Relaxed structures from a DFT study of Pt on Si's site in SiO2 (P3221)

They can include metastable forms and reference structures, such as a clean host or a free molecule. Learned potentials proposed many of the starting structures, and made any amorphous part.

A periodic cell (O48PtSi23, charge -3, net moment 1 μB), relaxed in HSE06:
72
Lattice="-4.9196 -8.521 0 -9.8392 0 0 0 0 -10.8317" pbc="T T T"
Si -13.419 -6.253 -10.826
Si -10.952 -2.034 -10.763
Si -6.138 -2.018 -10.763
Si -8.381 -6.331 -10.647
O -11.953 -5.972 -10.226
O -4.675 -1.767 -10.135
O -9.551 -1.724 -10.074
O -6.963 -6.128 -9.994
O -4.62 -6.767 -9.765
O -7.158 -2.522 -9.652
O -2.219 -2.467 -9.676
O -9.552 -6.799 -9.638
Si -11.057 -6.651 -9.019
Si -3.67 -2.303 -8.991
Si -8.585 -2.327 -8.886
Si -5.858 -6.697 -8.676
O -6.88 -8.033 -8.55
O -9.18 -3.827 -8.569
O -11.679 -7.99 -8.501
O -4.151 -3.717 -8.419
O -6.175 -5.246 -7.876
O -10.97 -5.53 -7.829
O -3.614 -1.281 -7.752
O -8.605 -1.539 -7.554
O -4.945 -7.225 -7.358
Si -9.994 -4.382 -7.3
Si -5.112 -4.259 -7.207
Si -2.63 -0.107 -7.236
Pt -13.118 -8.088 -6.825
O -10.912 -3.27 -6.565
O -5.914 -3.009 -6.579
O -8.416 -7.498 -6.483
O -8.99 -4.952 -6.162
O -4.118 -4.867 -6.077
O -1.663 -0.754 -6.112
O -6.604 -0.429 -5.887
Si -13.366 -6.29 -5.511
Si -10.997 -2.119 -5.451
Si -6.122 -1.851 -5.46
Si -8.504 -6.296 -5.435
O -7.079 -6.008 -4.746
O -9.604 -1.885 -4.694
O -4.66 -1.702 -4.734
O -12.026 -5.853 -4.635
O -9.534 -6.704 -4.267
O -4.581 -6.707 -4.285
O -2.212 -2.556 -4.301
O -7.083 -2.541 -4.303
Si -10.976 -6.464 -3.595
Si -6.015 -6.483 -3.632
Si -8.496 -2.285 -3.604
Si -3.636 -2.218 -3.635
O -11.442 -7.861 -2.938
O -6.533 -7.846 -2.94
O -4.155 -3.555 -2.916
O -8.943 -3.626 -2.83
O -5.972 -5.361 -2.469
O -8.422 -1.091 -2.517
O -3.474 -1.083 -2.496
O -10.791 -5.413 -2.381
Si -12.409 -8.499 -1.822
Si -7.446 -8.512 -1.788
Si -5.056 -4.239 -1.775
Si -9.84 -4.325 -1.679
O -13.332 -7.353 -1.193
O -6.015 -3.147 -1.09
O -8.353 -7.441 -1.031
O -10.806 -3.23 -1.005
O -4.065 -4.866 -0.684
O -6.6 -0.663 -0.67
O -1.563 -0.723 -0.737
O -8.875 -4.974 -0.586

A periodic cell (O48PtSi23, charge -3, net moment 1 μB), relaxed in DD-RSH-CAM:
72
Lattice="-4.9196 -8.521 0 -9.8392 0 0 0 0 -10.8317" pbc="T T T"
Si -13.425 -6.275 -10.821
Si -10.976 -2.071 -10.768
Si -6.16 -2.05 -10.773
Si -8.377 -6.349 -10.642
O -11.993 -5.965 -10.203
O -4.75 -1.784 -10.086
O -9.629 -1.745 -10.023
O -7.007 -6.126 -9.939
O -4.656 -6.736 -9.791
O -9.595 -6.766 -9.691
O -7.234 -2.503 -9.718
O -2.296 -2.447 -9.741
Si -11.065 -6.615 -9.032
Si -3.696 -2.275 -8.997
Si -8.609 -2.313 -8.897
Si -5.84 -6.674 -8.662
O -6.843 -7.991 -8.486
O -11.681 -7.916 -8.478
O -9.162 -3.792 -8.532
O -4.136 -3.656 -8.368
O -10.939 -5.494 -7.87
O -6.105 -5.217 -7.895
O -3.583 -1.236 -7.803
O -8.572 -1.503 -7.603
O -4.889 -7.184 -7.379
Si -9.96 -4.395 -7.302
Si -5.08 -4.24 -7.195
Si -2.598 -0.117 -7.232
Pt -13.093 -8.094 -6.808
O -10.842 -3.316 -6.514
O -5.886 -3.035 -6.526
O -8.361 -7.559 -6.416
O -8.966 -5.032 -6.22
O -1.631 -0.82 -6.169
O -4.096 -4.887 -6.103
O -6.623 -0.485 -5.896
Si -13.39 -6.294 -5.511
Si -11.008 -2.151 -5.451
Si -8.524 -6.335 -5.432
Si -6.148 -1.878 -5.441
O -7.153 -6.029 -4.685
O -4.732 -1.715 -4.666
O -12.092 -5.884 -4.593
O -9.667 -1.904 -4.636
O -4.653 -6.698 -4.356
O -2.282 -2.544 -4.369
O -9.61 -6.699 -4.328
O -7.149 -2.537 -4.333
Si -6.034 -6.461 -3.636
Si -10.998 -6.44 -3.597
Si -8.518 -2.257 -3.596
Si -3.649 -2.189 -3.632
O -11.438 -7.794 -2.882
O -6.501 -7.794 -2.893
O -4.124 -3.49 -2.852
O -8.929 -3.556 -2.767
O -8.392 -1.036 -2.573
O -3.422 -1.03 -2.554
O -5.921 -5.315 -2.53
O -10.745 -5.36 -2.446
Si -12.388 -8.501 -1.82
Si -7.402 -8.515 -1.788
Si -5.024 -4.241 -1.777
Si -9.809 -4.329 -1.678
O -13.297 -7.41 -1.124
O -8.278 -7.487 -0.975
O -5.972 -3.199 -1.043
O -10.766 -3.292 -0.942
O -1.539 -0.802 -0.802
O -4.059 -4.935 -0.735
O -6.584 -0.735 -0.737
O -8.846 -5.038 -0.646

A periodic cell (O48PtSi23, charge -2), relaxed in r2SCAN:
72
Lattice="-4.9196 -8.521 0 -9.8392 0 0 0 0 -10.8317" pbc="T T T"
Si -13.414 -6.304 -10.734
Si -6.115 -1.974 -10.709
O -9.482 -2.163 -10.508
O -7.028 -5.935 -10.264
O -4.605 -1.764 -10.182
O -11.932 -6.184 -10.131
O -2.155 -2.556 -9.759
O -9.401 -6.756 -9.733
O -4.617 -6.587 -9.547
O -7.113 -2.411 -9.53
Si -8.655 -2.084 -9.097
Si -10.861 -6.782 -9.022
Si -6.108 -6.382 -9.002
Si -3.583 -2.267 -9.044
O -11.069 -8.316 -8.635
O -8.983 -0.624 -8.56
O -6.616 -7.762 -8.354
O -4.082 -3.632 -8.349
O -9.119 -3.412 -8.242
O -10.762 -5.567 -7.912
O -6.155 -5.189 -7.91
O -3.443 -1.125 -7.929
Si -9.999 -4.318 -7.235
Si -5.072 -4.208 -7.192
Pt -7.593 -0.006 -7.217
Si -2.548 -0.001 -7.216
O -8.365 -7.395 -6.511
O -11.081 -3.333 -6.524
O -5.832 -2.955 -6.52
O -4.203 -5.115 -6.177
O -9.017 -4.896 -6.072
O -1.709 -0.763 -6.069
O -13.899 -7.903 -5.875
O -6.147 -0.208 -5.801
Si -8.506 -6.261 -5.386
Si -11.038 -2.145 -5.426
Si -5.944 -1.742 -5.41
Si -3.736 -6.445 -5.328
O -12.033 -6.121 -4.895
O -9.549 -1.941 -4.876
O -7.076 -5.972 -4.675
O -4.492 -1.766 -4.682
O -7.024 -2.341 -4.312
O -9.522 -6.771 -4.246
O -2.118 -2.599 -4.167
O -4.565 -6.374 -3.92
Si -11.032 -6.556 -3.719
Si -8.499 -2.222 -3.696
Si -6.09 -6.42 -3.474
Si -3.569 -2.316 -3.514
O -6.522 -7.899 -2.969
O -8.958 -3.598 -2.969
O -11.544 -7.834 -2.885
O -4.213 -3.631 -2.85
O -10.94 -5.343 -2.643
O -8.542 -1.06 -2.564
O -3.449 -1.184 -2.365
O -6.158 -5.372 -2.242
Si -10.014 -4.246 -1.93
Si -7.59 -0.003 -1.798
Si -2.523 -0.004 -1.797
Si -5.099 -4.283 -1.665
O -11.074 -3.156 -1.358
O -8.372 -7.35 -1.224
O -13.461 -7.464 -1.036
O -6.026 -3.184 -0.957
O -9.131 -4.9 -0.742
O -6.632 -0.696 -0.706
O -4.047 -4.929 -0.622
O -1.594 -0.628 -0.629
Si -8.483 -6.213 -0.077
Si -11.005 -2.109 -0.125

A periodic cell (O48PtSi23, charge -3, atomic moments summing to 0.9 μB), relaxed in r2SCAN:
72
Lattice="-4.9196 -8.521 0 -9.8392 0 0 0 0 -10.8317" pbc="T T T"
Si -13.419 -6.241 -10.822
Si -10.944 -2.024 -10.757
Si -6.137 -2.008 -10.767
Si -8.379 -6.324 -10.655
O -11.944 -5.973 -10.23
O -4.661 -1.77 -10.156
O -9.535 -1.719 -10.072
O -6.951 -6.127 -10.01
O -4.606 -6.763 -9.745
O -2.205 -2.473 -9.663
O -9.54 -6.802 -9.634
O -7.142 -2.523 -9.64
Si -11.05 -6.664 -9.021
Si -3.668 -2.312 -8.997
Si -8.574 -2.329 -8.876
Si -5.872 -6.701 -8.684
O -6.899 -8.04 -8.567
O -9.18 -3.834 -8.572
O -11.666 -8.023 -8.524
O -4.163 -3.73 -8.431
O -6.197 -5.255 -7.868
O -10.968 -5.547 -7.822
O -3.629 -1.291 -7.75
O -8.605 -1.549 -7.53
O -4.979 -7.246 -7.348
Si -9.999 -4.385 -7.297
Si -5.126 -4.261 -7.209
Si -2.644 -0.11 -7.241
Pt -13.124 -8.068 -6.819
O -10.925 -3.271 -6.571
O -5.923 -2.999 -6.592
O -8.423 -7.488 -6.49
O -8.997 -4.942 -6.144
O -4.131 -4.869 -6.072
O -1.678 -0.754 -6.109
O -6.576 -0.401 -5.889
Si -13.353 -6.289 -5.507
Si -10.994 -2.118 -5.452
Si -6.109 -1.837 -5.468
Si -8.497 -6.292 -5.43
O -7.062 -6.009 -4.751
O -4.637 -1.704 -4.753
O -9.592 -1.883 -4.707
O -12.002 -5.842 -4.649
O -4.56 -6.698 -4.263
O -2.194 -2.561 -4.283
O -7.065 -2.522 -4.296
O -9.515 -6.71 -4.248
Si -10.968 -6.469 -3.594
Si -6.008 -6.492 -3.626
Si -8.491 -2.284 -3.608
Si -3.632 -2.232 -3.636
O -6.537 -7.866 -2.953
O -11.453 -7.867 -2.948
O -4.17 -3.578 -2.938
O -8.943 -3.635 -2.846
O -8.435 -1.095 -2.507
O -3.481 -1.105 -2.48
O -10.795 -5.419 -2.372
O -5.987 -5.38 -2.446
Si -12.423 -8.493 -1.822
Si -7.454 -8.517 -1.788
Si -5.07 -4.239 -1.775
Si -9.843 -4.319 -1.683
O -13.344 -7.336 -1.201
O -6.029 -3.13 -1.11
O -8.362 -7.427 -1.05
O -10.805 -3.211 -1.016
O -4.076 -4.847 -0.667
O -1.569 -0.705 -0.718
O -6.61 -0.647 -0.662
O -8.877 -4.959 -0.579

A periodic cell (O48PtSi23, charge -1, atomic moments summing to 0.9 μB), relaxed in r2SCAN:
72
Lattice="-4.9196 -8.521 0 -9.8392 0 0 0 0 -10.8317" pbc="T T T"
Si -13.415 -6.284 -10.775
Si -6.116 -1.974 -10.739
O -9.517 -1.994 -10.449
O -6.97 -5.98 -10.317
O -11.916 -6.12 -10.206
O -4.616 -1.774 -10.183
O -9.362 -6.675 -9.718
O -2.157 -2.535 -9.725
O -4.568 -6.635 -9.55
O -7.115 -2.405 -9.544
Si -10.847 -6.676 -9.097
Si -8.645 -2.113 -9.091
Si -6.081 -6.432 -9.034
Si -3.599 -2.272 -9.036
O -11.102 -8.22 -8.707
O -6.604 -7.807 -8.377
O -4.096 -3.646 -8.353
O -8.905 -0.69 -8.367
O -9.142 -3.413 -8.255
O -10.818 -5.525 -7.931
O -6.148 -5.242 -7.937
O -3.486 -1.132 -7.909
Pt -12.431 -8.445 -7.248
Si -10.029 -4.298 -7.232
Si -5.079 -4.26 -7.214
Si -2.567 -0.005 -7.226
O -8.4 -7.396 -6.541
O -11.095 -3.304 -6.52
O -5.88 -3.032 -6.525
O -4.205 -5.151 -6.192
O -9.04 -4.896 -6.093
O -1.699 -0.732 -6.076
O -13.787 -7.909 -5.884
O -6.242 -0.337 -5.828
Si -8.521 -6.26 -5.409
Si -11.03 -2.113 -5.421
Si -5.947 -1.864 -5.39
Si -3.725 -6.436 -5.301
O -12.029 -6.092 -4.862
O -9.52 -1.929 -4.905
O -7.083 -5.979 -4.719
O -4.48 -1.792 -4.731
O -9.539 -6.768 -4.265
O -7.016 -2.399 -4.281
O -2.098 -2.549 -4.144
O -4.596 -6.433 -3.934
Si -11.025 -6.536 -3.68
Si -8.507 -2.237 -3.694
Si -6.127 -6.429 -3.493
Si -3.569 -2.31 -3.522
O -6.582 -7.895 -2.981
O -8.994 -3.61 -2.992
O -11.546 -7.852 -2.916
O -4.215 -3.638 -2.883
O -10.932 -5.361 -2.572
O -8.535 -1.078 -2.561
O -3.522 -1.167 -2.383
O -6.181 -5.357 -2.281
Si -10.006 -4.234 -1.902
Si -7.509 -8.511 -1.81
Si -7.588 -0.004 -1.813
Si -5.124 -4.273 -1.699
O -11.046 -3.138 -1.314
O -8.435 -7.328 -1.237
O -13.456 -7.447 -1.071
O -6.049 -3.164 -1
O -9.077 -4.837 -0.72
O -6.641 -0.674 -0.694
O -4.093 -4.916 -0.632
O -1.669 -0.609 -0.635
Si -8.45 -6.183 -0.098
Si -1.198 -2.062 -0.106
